Relaxed structures from a DFT study of Pt on Si's site in Si2ON2 (Cmc21)

They can include metastable forms and reference structures, such as a clean host or a free molecule. Learned potentials proposed many of the starting structures, and made any amorphous part.

A periodic cell (N32O16PtSi31, charge -4), relaxed in r2SCAN:
80
Lattice="8.8846 -5.5009 0 -8.8846 -5.5009 0 0 -5.5009 -9.712" pbc="T T T"
Si 2.904 -12.954 -9.703
Si 7.488 -10.152 -9.711
Si 2.851 -7.398 -9.699
O -4.423 -12.628 -9.59
O 4.458 -12.434 -9.573
O -0.014 -9.853 -9.502
N -2.548 -14.455 -9.005
N -1.95 -11.692 -8.988
N 1.93 -11.692 -8.974
N 6.952 -11.713 -9.029
N 2.532 -8.978 -8.98
N -2.538 -8.93 -8.996
N -6.849 -11.775 -8.876
N -6.147 -8.895 -8.948
O 8.455 -10.091 -8.08
Si -1.294 -6.055 -7.436
Si -1.569 -11.824 -7.317
Si 1.591 -11.85 -7.3
Si -5.934 -9.077 -7.336
Si 2.865 -9.066 -7.298
Si 6.018 -9.093 -7.327
Si -2.806 -8.981 -7.289
Si 1.644 -6.311 -7.301
O 0.003 -12.137 -7.055
O 4.435 -9.366 -7.065
O -4.355 -9.318 -6.915
O 0.104 -6.726 -6.861
N -2.492 -13.066 -6.558
N -1.907 -10.3 -6.579
N -2.357 -7.496 -6.591
N 2.49 -13.078 -6.523
N -6.807 -10.327 -6.499
N 1.962 -10.33 -6.538
N 2.535 -7.587 -6.502
N 6.75 -10.356 -6.442
Si -2.811 -7.397 -4.958
Si -1.556 -10.163 -4.899
Si -5.998 -7.421 -4.875
Si 2.883 -7.425 -4.86
Si 6.025 -7.423 -4.886
Si -1.6 -4.68 -4.868
Si 1.595 -4.668 -4.889
Si 1.61 -10.178 -4.85
O 0.022 -9.863 -4.651
O -4.406 -7.115 -4.675
O -0.003 -4.365 -4.682
O 4.461 -7.087 -4.609
N -1.958 -11.669 -4.157
N -2.469 -8.913 -4.152
N 1.977 -11.691 -4.119
N -6.413 -8.912 -4.098
N 2.526 -8.92 -4.12
N 6.394 -8.92 -4.099
N -1.94 -6.178 -4.091
N 1.97 -6.167 -4.1
Si -2.857 -9.09 -2.472
Si 7.279 -6.327 -2.461
O -0.047 -12.272 -2.362
Si 2.797 -9.087 -2.406
Si -7.371 -6.282 -2.423
Si -1.563 -6.331 -2.438
Si 1.61 -6.313 -2.43
Si -2.914 -3.582 -2.439
Si 2.842 -3.522 -2.429
O -4.457 -9.318 -2.255
O 4.403 -9.435 -2.217
O 0.021 -6.588 -2.205
N 1.748 -10.242 -1.847
N -2.031 -10.359 -1.728
N -2.453 -7.588 -1.707
N 6.358 -7.585 -1.713
N -6.436 -7.541 -1.672
N 2.54 -7.53 -1.697
N -1.972 -4.824 -1.688
N 1.952 -4.796 -1.68
Pt 0.774 -9.989 -0.035
Si -2.86 -7.467 -0.039
Si -1.602 -4.665 -0.015
Si 1.58 -4.681 -0.002
Si -2.883 -1.881 -0.028

A periodic cell (N64O32PtSi63, charge +2), relaxed in r2SCAN:
160
Lattice="-8.8846 0 9.712 8.8846 0 9.712 -8.8846 11.0019 0" pbc="T T T"
N -6.382 7.563 0.757
Si -1.58 4.675 2.426
Si -6.008 7.408 2.443
Si -2.939 1.943 2.474
Si -7.332 10.141 2.472
O -4.438 7.098 2.674
O -8.911 9.871 2.657
N -1.966 0.704 3.173
N 1.947 0.666 3.165
N -2.526 3.451 3.186
N -6.946 6.181 3.187
N -6.389 8.92 3.194
Si -1.58 0.839 4.848
Si -6.018 3.587 4.841
Si 1.563 0.819 4.86
Si -2.875 3.598 4.865
Si -7.318 6.327 4.862
Si -1.571 6.342 4.852
Si -11.757 9.086 4.863
Si -6.004 9.07 4.873
O -0.004 1.154 5.07
O -4.452 3.907 5.118
O -8.884 6.66 5.114
O -4.439 9.418 5.11
N -6.367 2.057 5.594
N -2.483 2.088 5.61
N 2.492 2.061 5.596
N -6.958 4.806 5.611
N -1.947 4.835 5.609
N -6.374 7.557 5.614
N -2.501 7.576 5.61
N -10.831 10.333 5.605
N -6.948 10.311 5.602
Si -5.93 1.956 7.234
Si -2.808 1.939 7.286
Si 2.838 1.911 7.279
Si -7.347 4.666 7.274
Si -1.565 4.695 7.278
Si 1.564 4.66 7.273
Si -11.742 7.427 7.287
Si -6.012 7.409 7.289
Si -2.869 7.422 7.28
Si -10.452 10.173 7.277
Si -7.32 10.16 7.281
Si -1.598 10.193 7.298
O -4.39 1.647 7.542
O 4.411 1.601 7.515
O -8.905 4.315 7.542
O -0.003 4.354 7.52
O -4.439 7.096 7.541
O -8.887 9.825 7.517
N -6.742 0.584 7.979
N -1.916 0.684 8.039
N 1.924 0.669 8.036
N -6.424 3.395 8.045
N -2.46 3.443 8.043
N 2.469 3.416 8.033
N -10.819 6.186 8.042
N -6.944 6.159 8.04
N -1.938 6.194 8.042
N 1.95 6.161 8.035
N -11.385 8.941 8.035
N -6.391 8.921 8.033
N -2.483 8.93 8.045
Si -1.561 0.827 9.716
Si 1.571 0.82 9.713
Si 7.049 0.845 9.721
Pt -7.496 0.934 9.708
Si -2.816 3.587 9.711
Si 2.827 3.582 9.706
Si 5.938 3.635 9.703
Si -5.954 3.658 9.674
Si -10.468 6.333 9.717
Si -7.326 6.329 9.71
Si -1.568 6.343 9.713
Si 1.553 6.32 9.701
Si -14.859 9.018 9.659
Si -11.744 9.089 9.706
Si -6.024 9.07 9.706
Si -2.887 9.059 9.711
O -4.398 3.948 9.924
O 4.381 3.991 9.941
O 0 6.703 9.948
O -13.332 9.437 9.925
O -4.451 9.402 9.946
O 0.005 1.156 9.975
O -8.893 6.639 9.974
O -9.21 1.51 10.076
N -6.221 2.107 10.493
N -2.491 2.073 10.471
N 2.502 2.065 10.466
N 6.18 2.091 10.477
N -10.851 4.819 10.467
N -6.939 4.805 10.46
N -1.912 4.83 10.472
N 1.893 4.816 10.465
N -11.395 7.58 10.466
N -6.387 7.557 10.461
N -2.504 7.57 10.474
N -15.878 10.205 10.451
N -10.832 10.326 10.473
N -6.944 10.311 10.464
N -1.975 10.328 10.466
Si 2.836 1.918 12.146
Si -7.32 4.659 12.136
Si 1.552 4.676 12.145
Si -11.749 7.43 12.143
Si -6.017 7.408 12.133
Si -2.878 7.426 12.148
Si -10.449 10.17 12.143
Si -7.321 10.159 12.134
Si -1.61 10.189 12.147
Si -5.952 1.899 12.222
Si -2.827 1.926 12.15
Si -1.571 4.69 12.151
O -4.397 1.559 12.423
O -8.89 4.317 12.363
O -0.009 4.347 12.417
O -4.447 7.084 12.386
O -8.885 9.815 12.385
O 4.395 1.585 12.461
N -1.902 0.688 12.902
N 1.907 0.674 12.893
N -6.378 3.418 12.889
N -2.504 3.446 12.891
N 2.484 3.436 12.889
N -10.815 6.19 12.889
N -6.951 6.166 12.882
N -1.941 6.197 12.902
N -11.393 8.944 12.897
N -6.382 8.923 12.885
N -2.518 8.944 12.897
Si -5.998 9.055 14.549
Si -1.562 0.836 14.58
Si 1.562 0.821 14.564
Si -6.014 3.579 14.575
Si -2.871 3.591 14.564
Si -7.32 6.319 14.553
Si -1.572 6.338 14.575
Si -11.752 9.085 14.572
O -4.446 3.903 14.815
O -8.883 6.663 14.815
O -4.446 9.414 14.829
O 0.007 1.161 14.865
N -2.502 2.077 15.318
N -6.952 4.811 15.312
N -1.949 4.826 15.326
N -6.37 7.546 15.302
N -2.497 7.58 15.327
N -10.816 10.324 15.335
N -6.955 10.293 15.312
Si -2.917 1.953 16.975
Si -1.589 4.675 16.999
Si -5.995 7.364 16.965
Si -7.308 10.089 16.964
O -4.428 7.083 17.244
O -8.881 10.002 17.326
N -6.405 8.868 17.727
N -2.028 0.692 17.758
N -2.543 3.449 17.753

A periodic cell (N64O32PtSi63, charge -2), relaxed in r2SCAN:
160
Lattice="-8.8846 0 9.712 8.8846 0 9.712 -8.8846 11.0019 0" pbc="T T T"
N -6.34 7.519 0.73
O -0.346 1.366 1.216
Si -2.936 1.919 2.43
Si -1.584 4.666 2.433
Si -6.032 7.439 2.415
Si -7.38 10.199 2.398
Si -10.483 10.197 2.46
O -4.46 7.12 2.712
O -8.932 9.883 2.817
N -2.085 0.658 3.237
N 1.976 0.672 3.17
N -2.511 3.428 3.185
N -6.954 6.188 3.172
N -6.429 8.937 3.167
Si 1.565 0.822 4.818
Si -6.015 3.574 4.84
Si -7.319 6.32 4.849
Si -6.048 9.08 4.832
Si -1.599 0.832 4.859
Si -2.872 3.585 4.858
Si -1.58 6.341 4.86
Si -11.76 9.083 4.868
Si -2.892 9.1 4.879
O -0.016 1.146 5.066
O -4.444 3.932 5.081
O -8.891 6.649 5.104
O -4.473 9.394 5.1
N 2.487 2.048 5.618
N -6.345 2.057 5.566
N -2.481 2.094 5.631
N -6.954 4.809 5.599
N -1.953 4.834 5.618
N -6.399 7.565 5.601
N -2.498 7.587 5.625
N -10.85 10.328 5.639
N -6.969 10.314 5.607
Si -6.004 1.909 7.271
Si -2.856 1.943 7.297
Si 2.875 1.901 7.282
Si -7.311 4.652 7.282
Si -1.57 4.685 7.288
Si 1.575 4.66 7.275
Si -11.761 7.427 7.3
Si -6.031 7.419 7.275
Si -2.876 7.44 7.299
Si -10.478 10.18 7.307
Si -7.333 10.171 7.276
Si -1.559 10.19 7.318
O -4.418 1.639 7.519
O 4.451 1.571 7.535
O -8.896 4.342 7.526
O 0.001 4.357 7.523
O -4.453 7.106 7.519
O -8.904 9.845 7.547
N -6.902 0.616 7.826
N 1.926 0.675 8.041
N -6.375 3.43 8.018
N 2.489 3.412 8.033
N -6.967 6.183 8.024
N -1.948 6.192 8.048
N 1.949 6.159 8.03
N -6.404 8.931 8.03
N -1.949 0.69 8.061
N -2.449 3.433 8.057
N -10.835 6.19 8.058
N -11.409 8.94 8.061
N -2.52 8.951 8.058
Pt -7.904 0.818 9.53
Si -1.612 0.848 9.739
Si 1.547 0.824 9.712
Si -5.955 3.565 9.716
Si -2.873 3.621 9.715
Si 2.836 3.582 9.71
Si 5.947 3.571 9.732
Si -10.483 6.327 9.735
Si -7.332 6.305 9.705
Si -1.569 6.342 9.723
Si 1.569 6.326 9.701
Si -14.974 9.08 9.688
Si -11.813 9.093 9.731
Si -6.039 9.069 9.705
Si -2.887 9.083 9.733
O -4.401 4.119 9.835
Si 7.384 0.843 9.868
O 4.386 3.998 9.946
O 0.002 6.699 9.936
O -13.385 9.415 9.95
O -0.027 1.153 9.978
O -8.906 6.649 9.965
O -4.47 9.387 9.962
N 6.171 2.033 10.44
N -6.406 7.557 10.446
N -16.034 10.149 10.443
N -6.125 2.125 10.478
N -2.543 2.097 10.491
N 2.485 2.064 10.461
N -10.863 4.811 10.478
N -6.948 4.811 10.451
N -1.898 4.824 10.483
N 1.867 4.797 10.453
N -11.412 7.579 10.484
N -2.518 7.56 10.475
N -10.876 10.336 10.487
N -6.969 10.312 10.457
N -1.982 10.295 10.508
Si -5.981 1.922 12.098
Si 2.824 1.927 12.145
Si -7.311 4.639 12.121
Si 1.547 4.682 12.138
Si -6.026 7.397 12.114
Si -7.329 10.161 12.134
Si -2.89 1.931 12.178
Si -1.58 4.679 12.164
Si -11.775 7.434 12.161
Si -2.882 7.425 12.15
Si -10.471 10.183 12.155
O -8.896 4.379 12.393
O -0.014 4.356 12.439
O -4.454 7.072 12.371
O -8.901 9.811 12.365
O -4.422 1.591 12.55
O 4.379 1.626 12.456
N -1.912 0.7 12.908
N 1.891 0.681 12.876
N -6.402 3.422 12.916
N -2.504 3.445 12.923
N 2.474 3.446 12.88
N -10.847 6.187 12.902
N -6.95 6.167 12.878
N -1.956 6.189 12.912
N -11.396 8.947 12.917
N -6.377 8.916 12.856
N -2.52 8.924 12.912
Si -7.315 6.303 14.549
Si -6.018 9.045 14.533
Si -1.569 0.839 14.595
Si 1.579 0.807 14.575
Si -6.027 3.554 14.566
Si -2.882 3.579 14.599
Si -1.582 6.334 14.584
O 0.007 1.145 14.842
O -4.456 3.89 14.846
O -8.886 6.648 14.804
O -4.453 9.382 14.816
N -6.977 10.255 15.235
N -6.951 4.801 15.319
N -1.964 4.832 15.347
N -6.37 7.531 15.295
N -2.491 7.58 15.345
N -2.479 2.083 15.361
N -10.885 10.355 15.358
Si -7.328 10.129 16.932
Si -2.846 1.909 17.046
Si -1.587 4.674 17.02
Si -6.017 7.402 16.978
O -8.901 9.72 17.092
O -4.444 7.072 17.229
N -6.405 8.894 17.716
N -1.874 0.706 17.823
N -2.528 3.445 17.772

A periodic cell (N64O32PtSi63, charge -4), relaxed in r2SCAN:
160
Lattice="-8.8846 0 9.712 8.8846 0 9.712 -8.8846 11.0019 0" pbc="T T T"
N -6.293 7.5 0.737
O -0.46 0.93 1.634
Si -10.195 10.463 2.28
Si -2.876 1.912 2.393
Si -5.99 7.438 2.424
Si -7.264 10.175 2.408
O -4.416 7.064 2.684
O -8.806 9.774 2.85
N 2.034 0.664 3.215
N -2.48 3.433 3.17
N -6.928 6.195 3.185
N -6.336 8.909 3.223
N -2.165 0.641 3.285
Si 1.56 0.825 4.824
Si -2.858 3.578 4.838
Si -1.554 6.328 4.847
Si -11.704 9.118 4.767
Si -1.621 0.825 4.857
Si -6.001 3.595 4.853
Si -7.306 6.34 4.857
Si -6.015 9.082 4.868
O -0.026 1.141 5.059
O -4.425 3.955 5.06
O -8.881 6.652 5.096
O -4.438 9.387 5.155
N -6.343 2.095 5.584
N -2.502 2.093 5.637
N 2.444 2.083 5.63
N -6.929 4.837 5.61
N -1.927 4.819 5.602
N -6.395 7.576 5.632
N -2.493 7.561 5.596
N -10.831 10.328 5.643
N -6.94 10.329 5.629
Si -6.084 1.927 7.316
Si -2.914 1.931 7.293
Si 2.844 1.94 7.282
Si -7.293 4.677 7.293
Si -1.573 4.673 7.279
Si 1.577 4.696 7.283
Si -11.747 7.441 7.258
Si -6.023 7.426 7.295
Si -2.873 7.426 7.276
Si -10.462 10.188 7.291
Si -7.313 10.188 7.288
Si -1.589 10.185 7.281
O -4.476 1.601 7.528
O 4.414 1.646 7.497
O -8.883 4.388 7.489
O 0.004 4.363 7.52
O -4.449 7.083 7.511
O -8.884 9.885 7.562
N -7.137 0.771 7.868
N -2.483 3.432 8.041
N 2.472 3.442 8.047
N -6.329 3.489 8.02
N -10.835 6.189 8.028
N -6.957 6.204 8.046
N -1.939 6.184 8.027
N 1.955 6.197 8.033
N -11.341 8.923 8.043
N -6.399 8.94 8.047
N -2.536 8.927 8.011
N -1.972 0.691 8.051
N 1.935 0.693 8.055
Si -1.609 0.849 9.721
Si 1.552 0.841 9.722
Si 7.487 0.865 9.726
Pt -8.125 1.029 9.683
Si -5.964 3.557 9.726
Si -2.875 3.624 9.709
Si 2.856 3.592 9.715
Si 5.995 3.555 9.695
Si -10.457 6.316 9.702
Si -7.306 6.314 9.724
Si -1.56 6.35 9.704
Si 1.595 6.342 9.713
Si -14.913 9.1 9.735
Si -11.74 9.068 9.706
Si -6.029 9.084 9.72
Si -2.871 9.099 9.701
O 4.42 3.961 9.925
O -4.399 4.107 9.876
O -8.885 6.649 9.947
O 0.017 6.681 9.935
O -13.296 9.347 9.902
O -4.465 9.392 9.941
O -0.026 1.169 9.959
N 6.287 2.053 10.415
N -2.513 7.563 10.433
N -1.972 10.311 10.403
N -6.132 2.115 10.479
N -2.535 2.095 10.473
N 2.474 2.083 10.471
N -10.838 4.812 10.453
N -6.916 4.83 10.47
N -1.882 4.823 10.454
N 1.903 4.809 10.463
N -11.351 7.569 10.473
N -6.399 7.577 10.471
N -15.764 10.206 10.543
N -10.831 10.328 10.469
N -6.962 10.33 10.472
Si -5.976 1.906 12.093
Si 2.847 1.946 12.15
Si -10.443 4.664 12.122
Si -7.28 4.657 12.132
Si -1.57 4.705 12.137
Si 1.566 4.697 12.144
Si -11.742 7.419 12.138
Si -5.981 7.432 12.137
Si -2.813 7.523 12.132
Si -10.459 10.185 12.143
Si -2.88 1.943 12.16
Si -7.312 10.181 12.157
O 4.411 1.681 12.379
O -8.868 4.396 12.382
O -0.002 4.372 12.409
O -4.402 7.152 12.373
O -8.888 9.835 12.381
O -4.405 1.615 12.543
N -2.398 8.999 12.845
N -1.907 0.705 12.878
N 1.93 0.695 12.899
N -6.397 3.422 12.917
N -2.49 3.463 12.891
N 2.481 3.459 12.892
N -10.806 6.185 12.887
N -6.9 6.184 12.895
N -1.936 6.211 12.877
N -11.394 8.941 12.89
N -6.38 8.938 12.888
Si -1.575 6.353 14.55
Si -1.561 0.837 14.568
Si 1.595 0.836 14.606
Si -6.031 3.567 14.564
Si -2.879 3.587 14.563
Si -7.282 6.336 14.562
Si -11.756 9.084 14.571
Si -5.991 9.097 14.566
O 0.01 1.167 14.797
O -4.454 3.9 14.822
O -8.864 6.655 14.795
O -4.411 9.401 14.768
N -2.501 2.08 15.305
N -6.933 4.829 15.329
N -1.957 4.84 15.308
N -6.365 7.577 15.314
N -2.484 7.598 15.303
N -10.838 10.328 15.292
N -6.931 10.309 15.305
Si -2.872 1.906 16.993
Si -1.578 4.675 16.983
Si -6.019 7.471 17.001
Si -7.366 10.222 17.021
O -8.923 9.727 17.103
O -4.437 7.126 17.218
N -2.023 0.653 17.717
N -2.52 3.446 17.723
N -6.398 8.959 17.75

A periodic cell (N64O32PtSi63, charge -3, atomic moments summing to 0.7 μB), relaxed in r2SCAN:
160
Lattice="-8.8846 0 9.712 8.8846 0 9.712 -8.8846 11.0019 0" pbc="T T T"
N -6.326 7.523 0.738
O -0.423 0.89 1.575
Si -10.28 10.351 2.349
Si -2.87 1.914 2.406
Si -1.565 4.667 2.417
Si -6.003 7.438 2.422
Si -7.327 10.181 2.429
O -4.433 7.076 2.69
O -8.846 9.764 2.906
N 2.015 0.666 3.202
N -2.487 3.433 3.178
N -6.935 6.192 3.181
N -6.349 8.93 3.191
N -2.135 0.642 3.279
Si 1.565 0.825 4.829
Si -2.861 3.577 4.848
Si -1.561 6.328 4.849
Si -11.716 9.107 4.795
Si -1.609 0.825 4.867
Si -6.004 3.586 4.851
Si -7.311 6.333 4.853
Si -6.022 9.083 4.854
O -0.019 1.144 5.067
O -4.43 3.939 5.075
O -8.884 6.649 5.102
O -4.448 9.389 5.134
N -6.351 2.082 5.585
N -2.498 2.088 5.638
N 2.469 2.069 5.628
N -6.935 4.827 5.608
N -1.932 4.82 5.605
N -6.396 7.573 5.617
N -2.496 7.562 5.602
N -10.836 10.326 5.647
N -6.95 10.322 5.622
Si -6.062 1.92 7.305
Si -2.9 1.93 7.297
Si 2.863 1.924 7.286
Si -7.299 4.669 7.29
Si -1.569 4.668 7.28
Si 1.579 4.682 7.282
Si -11.759 7.439 7.27
Si -6.027 7.423 7.286
Si -2.877 7.418 7.278
Si -10.475 10.182 7.304
Si -7.326 10.181 7.285
Si -1.584 10.175 7.295
O -4.465 1.606 7.527
O 4.435 1.612 7.522
O -8.886 4.368 7.511
O 0.006 4.354 7.523
O -4.453 7.083 7.511
O -8.898 9.867 7.56
N -7.08 0.724 7.869
N 1.927 0.688 8.048
N -2.476 3.427 8.046
N 2.49 3.435 8.041
N -6.355 3.462 8.032
N -10.84 6.192 8.035
N -6.96 6.194 8.039
N -1.943 6.177 8.032
N 1.95 6.188 8.033
N -6.406 8.934 8.039
N -2.538 8.923 8.022
N -1.971 0.688 8.059
N -11.39 8.934 8.055
Si -1.617 0.843 9.73
Si 1.543 0.832 9.717
Pt -8.036 0.924 9.658
Si 6.006 3.549 9.708
Si -5.956 3.558 9.732
Si -2.874 3.616 9.712
Si 2.861 3.582 9.712
Si -10.473 6.328 9.71
Si -7.32 6.312 9.717
Si -1.565 6.332 9.709
Si 1.586 6.335 9.71
Si -14.963 9.104 9.721
Si -11.794 9.085 9.72
Si -6.042 9.075 9.712
Si -2.894 9.063 9.705
Si 7.479 0.786 9.805
O 4.429 3.922 9.945
O -4.4 4.106 9.865
O 0.01 6.67 9.94
O -13.359 9.401 9.946
O -4.476 9.377 9.944
O -0.034 1.155 9.967
O -8.898 6.653 9.952
N 6.345 2.048 10.431
N -2.524 7.54 10.445
N -1.985 10.258 10.441
N -6.126 2.111 10.487
N -2.545 2.09 10.483
N 2.465 2.077 10.465
N -10.844 4.817 10.46
N -6.933 4.819 10.463
N -1.886 4.811 10.465
N 1.92 4.812 10.461
N -11.391 7.575 10.472
N -6.407 7.567 10.466
N -15.949 10.18 10.501
N -10.86 10.328 10.479
N -6.967 10.322 10.465
Si -5.971 1.916 12.107
Si 2.848 1.937 12.138
Si -7.289 4.652 12.132
Si -1.566 4.693 12.147
Si 1.571 4.689 12.14
Si -11.756 7.423 12.146
Si -5.995 7.421 12.132
Si -2.832 7.49 12.139
Si -10.466 10.183 12.148
Si -7.317 10.177 12.147
Si -2.88 1.937 12.172
O 4.417 1.662 12.353
O -8.876 4.381 12.381
O 0.004 4.363 12.408
O -4.417 7.136 12.379
O -8.893 9.836 12.375
O -4.408 1.611 12.558
N -1.912 0.699 12.894
N 1.931 0.69 12.892
N -6.395 3.425 12.922
N -2.483 3.452 12.907
N 2.489 3.45 12.89
N -10.818 6.186 12.888
N -6.915 6.176 12.89
N -1.94 6.201 12.889
N -11.394 8.939 12.899
N -6.384 8.931 12.877
N -2.426 8.981 12.859
Si -1.564 0.832 14.58
Si 1.592 0.828 14.589
Si -6.022 3.565 14.571
Si -2.872 3.579 14.58
Si -7.292 6.327 14.558
Si -1.576 6.346 14.562
Si -11.761 9.084 14.577
Si -5.997 9.081 14.552
O 0.01 1.153 14.808
O -4.447 3.896 14.832
O -8.871 6.652 14.797
O -4.42 9.394 14.773
N -2.488 2.075 15.334
N -6.933 4.823 15.327
N -1.954 4.835 15.322
N -6.37 7.567 15.311
N -2.488 7.592 15.315
N -10.852 10.33 15.317
N -6.939 10.296 15.285
Si -2.852 1.897 17.022
Si -1.579 4.676 16.995
Si -6.022 7.451 16.994
Si -7.358 10.191 16.982
O -8.917 9.72 17.105
O -4.446 7.109 17.225
N -2.508 3.439 17.741
N -6.404 8.946 17.74
N -1.96 0.658 17.767

A periodic cell (N64O32PtSi63, charge -1, atomic moments summing to 0.8 μB), relaxed in r2SCAN:
160
Lattice="-8.8846 0 9.712 8.8846 0 9.712 -8.8846 11.0019 0" pbc="T T T"
N -6.324 7.471 0.736
O -0.352 1.4 0.958
Si -1.585 4.663 2.445
Si -6.022 7.391 2.424
Si -7.372 10.136 2.408
Si -2.962 1.933 2.48
O -4.449 7.092 2.725
O -8.939 9.865 2.783
N 1.962 0.626 3.167
N -2.043 0.678 3.225
N -2.527 3.44 3.204
N -6.953 6.15 3.176
N -6.427 8.89 3.177
Si 1.575 0.78 4.829
Si -6.017 3.546 4.839
Si -6.03 9.042 4.842
Si -1.582 0.829 4.864
Si -2.872 3.591 4.879
Si -7.315 6.29 4.854
Si -1.57 6.338 4.871
Si -11.765 9.077 4.879
Si -2.876 9.095 4.895
O 0.003 1.119 5.075
O -4.451 3.906 5.103
O -8.882 6.633 5.116
O -4.46 9.388 5.108
N -6.334 2.019 5.563
N 2.508 2.01 5.608
N -2.447 2.099 5.634
N -6.963 4.772 5.6
N -1.956 4.839 5.633
N -6.374 7.524 5.603
N -2.482 7.585 5.638
N -10.854 10.328 5.638
N -6.961 10.274 5.606
Si -5.943 1.885 7.244
Si -2.801 1.95 7.302
Si 2.88 1.868 7.281
Si -7.321 4.623 7.277
Si 1.578 4.622 7.271
Si -1.56 4.691 7.3
Si -11.751 7.417 7.306
Si -6.015 7.386 7.28
Si -2.859 7.436 7.309
Si -7.326 10.134 7.277
Si -10.469 10.169 7.305
Si -1.546 10.199 7.348
O 4.458 1.551 7.542
O -4.364 1.682 7.516
O -8.901 4.316 7.539
O 0.005 4.335 7.522
O -4.434 7.096 7.54
O -8.899 9.816 7.536
N -6.705 0.536 7.864
N 1.94 0.637 8.04
N -6.394 3.382 8.012
N 2.485 3.373 8.032
N -6.949 6.143 8.026
N 1.959 6.115 8.032
N -6.403 8.893 8.032
N -1.916 0.684 8.063
N -2.438 3.443 8.073
N -10.822 6.184 8.066
N -1.93 6.195 8.062
N -11.406 8.933 8.063
N -2.492 8.947 8.071
Pt -7.71 0.822 9.548
Si -1.579 0.83 9.741
Si 1.571 0.791 9.714
Si -6.001 3.542 9.694
Si -2.865 3.592 9.728
Si 2.825 3.553 9.71
Si 5.917 3.605 9.743
Si -10.475 6.324 9.743
Si -7.328 6.286 9.702
Si -1.564 6.334 9.738
Si 1.571 6.284 9.702
Si -14.938 9.014 9.688
Si -6.036 9.039 9.705
Si -11.795 9.084 9.734
Si -2.888 9.07 9.74
Si 7.202 0.887 9.88
O -4.431 3.965 9.902
O 4.36 4.026 9.942
O 0.003 1.131 9.983
O -8.897 6.632 9.973
O 0.011 6.671 9.956
O -13.371 9.401 9.953
O -4.469 9.368 9.955
N -6.954 4.785 10.447
N -6.395 7.525 10.449
N -16.003 10.089 10.445
N 2.514 2.028 10.465
N -6.308 2.09 10.473
N -2.5 2.079 10.494
N 6.092 2.066 10.487
N -10.868 4.812 10.491
N -1.935 4.825 10.497
N 1.848 4.756 10.456
N -11.402 7.574 10.494
N -2.498 7.565 10.492
N -10.865 10.326 10.494
N -6.963 10.277 10.461
N -2.01 10.315 10.514
Si -6.022 1.879 12.11
Si -7.319 4.614 12.121
Si 1.533 4.647 12.141
Si -6.022 7.37 12.118
Si -7.33 10.129 12.136
Si -2.882 1.916 12.169
Si 2.823 1.896 12.154
Si -1.593 4.668 12.173
Si -11.766 7.426 12.173
Si -2.88 7.416 12.163
Si -10.471 10.17 12.163
Si -1.611 10.189 12.179
O -4.441 1.577 12.433
O -8.899 4.339 12.39
O -0.03 4.327 12.436
O -4.449 7.053 12.376
O -8.904 9.801 12.377
O 4.371 1.592 12.517
N 1.892 0.647 12.879
N -1.931 0.683 12.927
N -6.4 3.387 12.903
N -2.517 3.428 12.928
N 2.464 3.414 12.884
N -6.946 6.132 12.876
N -10.827 6.184 12.911
N -1.952 6.18 12.924
N -11.396 8.939 12.93
N -6.384 8.884 12.864
N -2.531 8.925 12.919
Si -7.31 6.271 14.549
Si -6.018 9.011 14.537
Si -1.561 0.83 14.605
Si 1.579 0.776 14.57
Si -6.021 3.524 14.563
Si -2.878 3.569 14.605
Si -1.575 6.325 14.595
O 0.016 1.139 14.848
O -4.455 3.867 14.843
O -8.874 6.633 14.815
O -4.46 9.371 14.827
N -6.992 10.22 15.245
N -6.954 4.763 15.312
N -6.357 7.493 15.294
N -2.47 2.074 15.374
N -1.964 4.822 15.356
N -2.483 7.576 15.351
N -10.849 10.342 15.384
Si -7.263 10.096 16.943
Si -1.588 4.667 17.03
Si -6.002 7.347 16.974
Si -2.851 1.918 17.051
O -4.428 7.038 17.233
O -8.857 9.85 17.232
N -6.395 8.83 17.722
N -2.538 3.446 17.791
N -1.88 0.719 17.853
